Relaxed structures: WGeSi

One point defect at a time was put into WGeSi: W vacancy (next to 5 Ge and 5 Si); O interstitial. The perfect cell has 36 atoms. Its lattice was held, and the atoms relaxed.

WGeSi (I4mm), relaxed in r2SCAN:
{"group": "I4mm", "cell": {"a": 3.268, "c": 23.999}, "sites": [["Ge", "2a", 0, 0, 0.22], ["Ge", "2a", 0, 0, 0.5536], ["Ge", "2a", 0, 0, 0.7814], ["Si", "2a", 0, 0, 0.1114], ["Si", "2a", 0, 0, 0.4444], ["Si", "2a", 0, 0, 0.8904], ["W", "2a", 0, 0, 0.3366], ["W", "2a", 0, 0, 0.6644], ["W", "2a", 0, 0, 0.9979]]}

WGeSi (started in I4mm), relaxed in PBEsol (doubtful: it relaxed to a cell whose proportions differ from the given one's by over 8%):
{"group": "Cm", "cell": {"a": 4.602, "b": 4.602, "c": 12.231, "beta": 100.84}, "sites": [["Ge", "2a", 0.219, 0, 0.4379], ["Ge", "2a", 0.2797, 0.5, 0.5595], ["Ge", "2a", 0.4461, 0, 0.8923], ["Si", "2a", 0.0559, 0.5, 0.1116], ["Si", "2a", 0.1094, 0, 0.219], ["Si", "2a", 0.3888, 0.5, 0.7776], ["W", "2a", 0.0021, 0, 0.0041], ["W", "2a", 0.1634, 0.5, 0.3268], ["W", "2a", 0.3356, 0, 0.6712]]}

A neutral W vacancy (next to 5 Ge and 5 Si) in WGeSi (I4mm), 36-atom cell, relaxed in r2SCAN:
35
Lattice="-6.5357 0 0 0 6.5357 0 1.6339 1.6339 -11.9994" pbc="T T T"
Ge -3.27 3.265 -10.713
Ge 0.003 3.265 -10.71
Ge -3.271 6.538 -10.71
Ge 0.003 6.538 -10.73
Si -4.9 1.636 -9.321
Si -1.636 1.636 -9.337
Si -4.9 4.9 -9.337
Si -1.636 4.9 -9.318
W -3.27 3.266 -8.061
W 0.003 3.267 -8.068
W -3.269 6.538 -8.068
W 0.003 6.538 -8.077
Ge -4.902 1.634 -6.666
Ge -1.632 1.633 -6.717
Ge -4.903 4.903 -6.717
Ge -1.632 4.904 -6.71
Ge -3.218 3.318 -5.206
Ge -0.05 3.317 -5.205
Ge -3.218 6.485 -5.205
Ge -0.052 6.484 -5.205
W -4.902 1.634 -3.92
W -1.634 1.634 -3.925
W -4.901 4.902 -3.925
Si -3.262 3.274 -2.644
Si -0.004 3.272 -2.645
Si -3.264 6.532 -2.645
Si -0.004 6.532 -2.645
Si -4.903 1.633 -1.355
Si -1.635 4.901 -1.367
Si -1.634 1.633 -1.348
Si -4.903 4.902 -1.348
W -0.002 3.269 -0.056
W -3.266 6.533 -0.056
W -0.002 6.534 -0.06
W -3.268 3.268 -0.047

A neutral W vacancy (next to 5 Ge and 5 Si) in WGeSi (I4mm), 36-atom cell, relaxed in PBEsol (doubtful: it relaxed to a cell whose proportions differ from the given one's by over 8%):
35
Lattice="-6.5087 0 0 0 6.5087 0 1.6272 1.6272 -12.0125" pbc="T T T"
Ge -3.257 3.251 -10.722
Ge 0.003 3.251 -10.718
Ge -3.257 6.511 -10.718
Ge 0.003 6.511 -10.738
Si -4.879 1.629 -9.335
Si -1.629 1.629 -9.347
Si -4.879 4.88 -9.347
Si -1.629 4.88 -9.332
W -3.258 3.251 -8.07
W 0.004 3.252 -8.075
W -3.257 6.513 -8.075
W 0.004 6.512 -8.086
Ge -4.882 1.627 -6.663
Ge -1.626 1.626 -6.718
Ge -4.883 4.883 -6.718
Ge -1.626 4.883 -6.717
Ge -3.198 3.31 -5.216
Ge -0.055 3.309 -5.215
Ge -3.199 6.453 -5.215
Ge -0.057 6.452 -5.215
W -4.881 1.627 -3.925
W -1.627 1.628 -3.928
W -4.881 4.881 -3.928
Si -3.24 3.268 -2.65
Si -0.012 3.267 -2.651
Si -3.242 6.496 -2.651
Si -0.014 6.495 -2.651
Si -4.882 1.626 -1.362
Si -1.627 4.881 -1.371
Si -1.627 1.627 -1.349
Si -4.882 4.882 -1.349
W -0.002 3.255 -0.056
W -3.254 6.507 -0.056
W -0.001 6.508 -0.059
W -3.254 3.254 -0.046

A neutral O interstitial in WGeSi (I4mm), 36-atom cell, relaxed in r2SCAN:
37
Lattice="-6.5357 0 0 0 6.5357 0 1.6339 1.6339 -11.9994" pbc="T T T"
Ge -3.271 3.282 -10.71
Ge -0.004 3.284 -10.713
Ge -3.272 6.54 -10.715
Ge -0.007 6.538 -10.717
Si -4.902 1.641 -9.35
Si -1.634 1.643 -9.327
Si -4.902 4.911 -9.343
Si -1.633 4.91 -9.328
W -3.271 3.278 -8.09
W -3.259 6.542 -8.096
W 0.017 6.543 -8.074
W -0.01 3.28 -8.021
Ge -4.86 1.6 -6.771
Ge -4.861 4.953 -6.768
Ge -1.626 1.65 -6.701
Ge -1.626 4.905 -6.698
Ge 0.29 3.275 -5.353
Ge -3.24 3.276 -5.282
Ge -3.293 6.546 -5.347
Ge -0.006 6.545 -5.248
W -1.811 1.48 -3.914
W -4.833 1.598 -3.93
W -4.832 4.956 -3.932
W -1.813 5.075 -3.916
O -0.821 3.279 -3.747
Si -3.286 3.277 -2.592
Si -3.292 6.546 -2.583
Si -0.017 6.544 -2.63
Si -6.156 3.279 -2.548
Si -4.882 1.579 -1.311
Si -1.656 1.63 -1.342
Si -1.654 4.926 -1.344
Si -4.882 4.976 -1.31
W -0.023 3.276 -0.116
W -6.528 0.01 -0.032
W -3.261 0.012 -0.013
W -3.286 3.273 -0.02

A neutral O interstitial in WGeSi (I4mm), 36-atom cell, relaxed in PBEsol (doubtful: it relaxed to a cell whose proportions differ from the given one's by over 8%):
37
Lattice="-6.5087 0 0 0 6.5087 0 1.6272 1.6272 -12.0125" pbc="T T T"
Ge -3.255 3.267 -10.715
Ge -0.002 3.27 -10.719
Ge -3.256 6.513 -10.721
Ge -0.004 6.511 -10.723
Si -4.881 1.634 -9.363
Si -4.881 4.891 -9.356
Si -1.626 1.635 -9.341
Si -1.625 4.89 -9.342
W -3.254 3.264 -8.098
W -3.247 6.515 -8.104
W 0.015 6.515 -8.081
W -0.008 3.266 -8.036
Ge -4.842 1.597 -6.774
Ge -4.842 4.929 -6.771
Ge -1.618 1.643 -6.705
Ge -1.619 4.885 -6.702
Ge 0.267 3.262 -5.363
Ge -3.283 6.52 -5.364
Ge -3.229 3.262 -5.293
Ge -0.004 6.517 -5.263
W -1.801 1.471 -3.922
W -4.815 1.591 -3.935
W -4.813 4.936 -3.937
W -1.805 5.057 -3.924
O -0.842 3.267 -3.735
Si -3.27 3.263 -2.596
Si -3.282 6.519 -2.584
Si -0.013 6.517 -2.634
Si -6.135 3.265 -2.544
Si -1.64 4.904 -1.35
Si -4.857 1.572 -1.311
Si -1.641 1.625 -1.349
Si -4.857 4.956 -1.311
W -0.021 3.263 -0.113
W -6.5 0.009 -0.031
W -3.243 0.012 -0.013
W -3.27 3.259 -0.022
